Crystal record: IrRhCo8 (P21/m)

IrRhCo8 was built from IrCo4 (C2/m; itself made from Co by substitution) by making a 2 + 2 superlattice of Ir and Rh (100) planes ({211} on the underlying cubic axes).

How was it computed?
The geometry is from PBEsol (VASP, 450 eV cutoff) under symmetry constraints. Single-point runs followed with r2SCAN (VASP). Values from the machine-learned potential PET-OMat-S follow a separate relaxation.

Computing times, on virtual CPUs of a shared Intel Xeon server
Method | k-points | One run
PBEsol (VASP) | 12×5×2 | 5.1 min on 16 CPUs
r2SCAN (VASP) | 12×5×2 | 14 min on 16 CPUs
PET-OMat-S | n/a | under 1 s on 1 CPU
One run is the wall time to compute the 20-atom cell from scratch, at fixed geometry with those k-points, plus any analysis of its bands, orbitals and charges, which differs between methods.

The density of states is a broadened average over interpolated bands, and can be 20% or more from the value at the Fermi level itself. The spins were started parallel, and another order may lie lower.

What does the calculation predict?
Property | Method and value
Formation energy (eV/atom) | PBEsol gives 0.060, PET-OMat-S gives 0.043
Spin moment per atom (μB) | PBEsol gives 1.34, r2SCAN gives 1.64
Volume per atom (Å³) | PBEsol gives 11.19, PET-OMat-S gives 11.69
Bulk modulus (GPa) | PET-OMat-S gives 164
Density of states within 0.4 eV of E_F (states/eV per atom) | PBEsol gives 1.37, r2SCAN gives 0.90

It has no band gap in PBEsol, and the states at the Fermi level are mainly Co d.

What is known of its stability?
At 0 K, PET-OMat-S finds no imaginary vibration in a supercell of 80 atoms. In PBEsol it is unstable against its elements.

Where are the atoms?
Monoclinic, P21/m (No. 11), with a = 6.134 Å, b = 2.543 Å, c = 14.530 Å, β = 99.2°
Co 2e (0.516, 3/4, 0.0731), 2e (0.017, 3/4, 0.5736), 2e (0.267, 1/4, 0.3231), 2e (0.234, 3/4, 0.1764), 2e (0.181, 1/4, 0.0280), 2e (0.681, 1/4, 0.5278), 2e (0.570, 1/4, 0.2218), 2e (0.068, 1/4, 0.7223)
Rh 2e (0.875, 1/4, 0.1248)
Ir 2e (0.375, 1/4, 0.6252)